Magnetic moments of Ba3MnO4F (C2/c)

The starting structure is that of Sr3GaO4F (I4/mcm), with Ga replaced by Mn, and Sr replaced by Ba.

Method
VASP relaxed the atoms and the lattice in PBE+U, with PBE PAW potentials (O, F, Mn_pv, Ba_sv_GW), a 520 eV cutoff, Gaussian smearing of 0.05 eV, U = 3.9 eV on Mn d and 4×4×4 k-points along the computed cell's own vectors. r2SCAN was run once at that geometry, with no U, from the same starting spins. The spins are collinear and spin–orbit coupling is left out, so no moment has an orbital part. An atom's moment is the part within a sphere round it, so the atoms' moments needn't add up to the cell's. In a test, such moments on V to Ni lay typically 0.2 to 0.4 μB from measured ordered moments. In a test, a search of spin orders like the one below ended with antiparallel spins for three in four known antiferromagnets, and with parallel ones for seven in eight ferromagnets.

Computing times, on virtual CPUs of a shared Intel Xeon server
Method | k-points | Work | Runs | Total CPU time
PBE+U (VASP) | 4×4×4 | 1 cell of 18 atoms, relaxed | 22 | 24 h
r2SCAN (VASP) | 4×4×4 | 1 cell of 18 atoms, fixed geometry | 1 | 3.7 h
A total includes any relaxation, mostly from another method's geometry, and further runs for band edges, spin states, other properties or references, whose cells and meshes can differ.

The PBE+U formation energy is against the pure elements, each relaxed by the same method but with no U on Mn. It includes the fitted corrections of Wang et al. (2021) that the Materials Project uses: −0.687 eV for each O, −0.462 eV for each F and −1.668 eV for each Mn. In a test on known compounds, such values lay typically 0.05 eV per atom from measured enthalpies, and over 0.18 in one case of ten. It doesn't show whether the crystal is stable against other compounds.

Results
Net spin moment of the 18-atom cell: PBE+U gives 8.00 μB, r2SCAN gives 7.99 μB
Formation energy: PBE+U gives −2.913 eV/atom
Volume: PBE+U gives 17.87 Å³ per atom

In PBE+U the state given has parallel spins, and a gap at the computed k-points. Its spins started with sizes of 5 μB on Mn. The crystal was first relaxed from a start with parallel spins, and one other pattern of signs was then tried at that geometry. The first state was taken further. The other had antiparallel spins that cancel, and lay 20 meV per atom of Mn above it. An order that wasn't tried may lie lower. While the symmetry was kept, the lowest of these states had partly filled d levels and no gap. So it was relaxed again with no symmetry, which lets the d orbitals fill otherwise. That lowered it by 46 meV per atom, and gave the structure and values here. The orders weren't compared again. Any distortions of under 0.02 Å were then averaged out. The crystal started in the space group I4/mcm and ended in C2/c. That change may belong to this one state at 0 K, and need not be seen in a sample.

Structure
The crystal is monoclinic (C2/c). Its 18-atom cell in fractional coordinates:
a, b, c = 7.974, 7.913, 7.913 Å; α, β, γ = 124.28°, 126.05°, 81.08°
O 0.4742 0.046 0.231
O 0.1949 0.7336 0.2172
O 0.5213 0.9527 0.7662
O 0.0213 0.2553 0.5688
O 0.6949 0.4779 0.4614
O 0.9742 0.7434 0.4284
O 0.3007 0.5209 0.5357
O 0.8007 0.2651 0.78
F 0.4978 0.4994 0.9986
F 0.9978 0.9994 0.9986
Mn 0.7478 0.2495 0.4987
Mn 0.2478 0.7492 0.4984
Ba 0.825 0.3198 0.1573
Ba 0.325 0.1679 0.5054
Ba 0.6705 0.8308 0.4918
Ba 0.1705 0.6789 0.8399
Ba 0.2478 0.2804 0.0296
Ba 0.7478 0.7184 0.9676

Spin moments in μB, in the same order of atoms:
PBE+U: 0.00 0.01 0.00 0.00 0.01 0.00 0.01 0.01 0.00 0.00 3.74 3.74 0.00 0.00 0.00 0.00 0.00 0.00
r2SCAN: 0.04 0.05 0.04 0.04 0.05 0.04 0.05 0.05 0.00 0.00 3.54 3.54 0.00 0.00 0.00 0.00 0.00 0.00